Tetragonal K2SBr5Cl from first principles

K2SBr5Cl was built from K2SCl6 (Fm-3m) by replacing 83.3% of the Cl by Br in an ordered pattern.

How was it computed?
The geometry is from HSE06 (VASP, 450 eV cutoff) under symmetry constraints. Values from r2SCAN (VASP) and the machine-learned potential PET-MAD-S 1.6+D3(BJ) follow a separate relaxation.

Computing times, on virtual CPUs of a shared Intel Xeon server
Method | k-points | One run
HSE06 (VASP) | 3×3×3 | not given
r2SCAN (VASP) | 4×4×4 | not given
MS0 (VASP) | 4×4×4 | not given
TPSS (Quantum ESPRESSO) | 4×4×4 | 13 min on 1 CPU
DD-r2SCANH (VASP) | 2×2×2 | not given
PET-MAD-S 1.6+D3(BJ) | n/a | under 1 s on 1 CPU
One run is the wall time to compute the 9-atom cell from scratch, at fixed geometry with those k-points, plus any analysis of its bands, orbitals and charges, which differs between methods. One run of DD-r2SCANH (VASP) leaves out the run for its permittivity. Semilocal runs correct the energies, forces and stresses of HSE06 (VASP) for a coarse k-mesh, and a single run's time leaves them out.

A machine-learned potential finds that this structure, once disturbed, distorts and gains at least 5 meV per atom. The formation energy's elemental references include the Br2 molecule and the S8 molecule. The HSE06 k-mesh is coarse, which can put its gap about 0.05 eV off.

Where are the atoms?
data_K2SBr5Cl
_symmetry_space_group_name_H-M 'I4mm'
_symmetry_Int_Tables_number 107
_cell_length_a 7.34
_cell_length_b 7.34
_cell_length_c 10.295
_cell_angle_alpha 90
_cell_angle_beta 90
_cell_angle_gamma 90
loop_
_atom_site_label
_atom_site_fract_x
_atom_site_fract_y
_atom_site_fract_z
S1 0 0 0.0021
Br1 0.2383 0.2383 0.002
Cl1 0 0 0.226
Br2 0 0 0.7626
K1 0 0.5 0.2505

What does the calculation predict?
Method | Band gap (eV) | Formation energy (eV/atom) | Volume per atom (Å³) | Harmonic-mean electron mass (m_e)
HSE06 | 2.29 | −0.854 | 30.81 | 0.394
r2SCAN | 1.57 | −1.034 | 29.88 | 0.371
PET-MAD-S 1.6+D3(BJ) | n/a | −1.146 | 28.74 | n/a

In HSE06 the gap is indirect. Local-orbital PBEsol+D3(BJ) in the program SIESTA disagrees on the band gap, giving 0.85 eV. The hybrid DD-r2SCANH in the program VASP disagrees on the band gap, giving 2.95 eV.

What is known of its stability?
At 0 K, PBEsol in the program VASP finds a vibration that is very soft or unstable.